Relaxed structures: AgHgAl2O4

Superlattices of AgHgAl2O4 and AgHgGa2O4 were built with (0001) interfaces. Each has n planes of Al and then n of Ga, and n was varied. Indices refer to the conventional cell of the ordered crystal (P-6m2). Each stands free: its atoms and lattice relaxed, so the two kinds of layer share one in-plane lattice. The two pure crystals are given unstrained, in the same structure.

AgHgAlGaO4 (P3m1), 1 + 1 superlattice, relaxed in PBEsol (VASP):
{"group": "P3m1", "cell": {"a": 2.941, "c": 12.866}, "sites": [["Ag", "1a", 0, 0, 0.9969], ["Al", "1b", "1/3", "2/3", 0.7613], ["Ga", "1b", "1/3", "2/3", 0.2386], ["Hg", "1c", "2/3", "1/3", 0.5032], ["O", "1a", 0, 0, 0.1569], ["O", "1a", 0, 0, 0.8364], ["O", "1c", "2/3", "1/3", 0.3164], ["O", "1c", "2/3", "1/3", 0.6902]]}

AgHgAlGaO4 (P-6m2), 2 + 2 superlattice, relaxed in PBEsol (VASP):
{"group": "P-6m2", "cell": {"a": 2.941, "c": 25.726}, "sites": [["Ag", "2i", "2/3", "1/3", 0.253], ["Al", "2g", 0, 0, 0.3709], ["Ga", "2g", 0, 0, 0.1321], ["Hg", "1c", "1/3", "2/3", 0], ["Hg", "1d", "1/3", "2/3", 0.5], ["O", "2h", "1/3", "2/3", 0.0932], ["O", "2h", "1/3", "2/3", 0.4064], ["O", "2i", "2/3", "1/3", 0.1729], ["O", "2i", "2/3", "1/3", 0.3332]]}

AgHgGa2O4 (P-6m2), relaxed in PBEsol (VASP):
{"group": "P-6m2", "cell": {"a": 2.994, "c": 12.911}, "sites": [["Ag", "1a", 0, 0, 0], ["Ga", "2i", "2/3", "1/3", 0.2392], ["Hg", "1d", "1/3", "2/3", 0.5], ["O", "2g", 0, 0, 0.16], ["O", "2h", "1/3", "2/3", 0.3159]]}
